Trigonal CrNiSe2 from first principles

CrNiSe2 was modelled from TiSe (P63/mmc) by replacing 50% of the Ti by Cr in an ordered pattern, then replacing Ti by Ni.

PBEsol: plane-wave DFT (our DFT code), gave the structure
PET-OMat-S: machine-learned potential, relaxed for itself
LDA: plane-wave DFT (VASP), relaxed for itself

Computing times, on virtual CPUs of a shared AMD EPYC server
Method | k-points | One run
PBEsol (our DFT code) | 6×6×5 | 69 s on 1 CPU
LDA (VASP) | 6×6×5 | not given
r2SCAN (our DFT code) | 6×6×5 | 97 s on 1 CPU
PET-OMat-S | n/a | under 1 s on 1 CPU
PBEsol+DMFT (w2dynamics) | 6×6×6 | not given
One run is the wall time to compute the 12-atom cell from scratch, at fixed geometry with those k-points, plus any analysis of its bands, orbitals and charges, which differs between methods. DMFT's k-points and times are for primitive cells, which can have fewer atoms, and one run covers its bands and all the iterations of its loop.

A machine-learned potential finds that this structure, once disturbed, distorts and gains at least 10 meV per atom. Bulk CrNiSe2 was computed with parallel spins. At its relaxed geometry under PBEsol, the lower of two antiparallel starts ends about 20 meV per magnetic atom lower, so the moment, gap and stability given are not the ground state's.

Property | Method and value
Formation energy (eV/atom) | PBEsol gives −0.271, PET-OMat-S gives −0.297, LDA gives −0.229
Spin moment per atom (μB) | PBEsol gives 0.70, LDA gives 0.54
Volume per atom (Å³) | PBEsol gives 15.81, PET-OMat-S gives 16.94, LDA gives 15.02
Bulk modulus (GPa) | PBEsol gives 98, PET-OMat-S gives 85

It has no band gap in PBEsol, and the states at the Fermi level are mainly Ni d and Cr d. The hybrid HSE06 in our DFT code has no result, as its electronic state failed the program's own checks. The hybrid HSE06 in the program VASP has no result, as it failed a test of convergence. Dynamical mean-field theory (PBEsol+DMFT in w2dynamics; U = 4.5 eV and J = 0.7 eV on Cr d; U = 8.5 eV and J = 0.93 eV on Ni d; a static U of 3 eV on Se p) describes the paramagnet at 600 K. Such results depend on U and J, and some true Mott insulators stay metals. The paramagnet is a bad metal, in which d electrons of Cr scatter too strongly to form quasiparticles, so it has no mass enhancement. It has unscreened d moments of up to 3.4 μB.

At 0 K, PBEsol finds no imaginary vibration at the zone centre, though r2SCAN in our DFT code finds it unstable against strain.

data_CrNiSe2
_symmetry_space_group_name_H-M 'P-31m'
_symmetry_Int_Tables_number 162
_cell_length_a 6.306
_cell_length_b 6.306
_cell_length_c 5.51
_cell_angle_alpha 90
_cell_angle_beta 90
_cell_angle_gamma 120
loop_
_atom_site_label
_atom_site_fract_x
_atom_site_fract_y
_atom_site_fract_z
Cr1 0 0 0
Ni1 0.3333 0.6667 0
Ni2 0 0 0.5
Cr2 0.3333 0.6667 0.5
Se1 0 0.3344 0.2471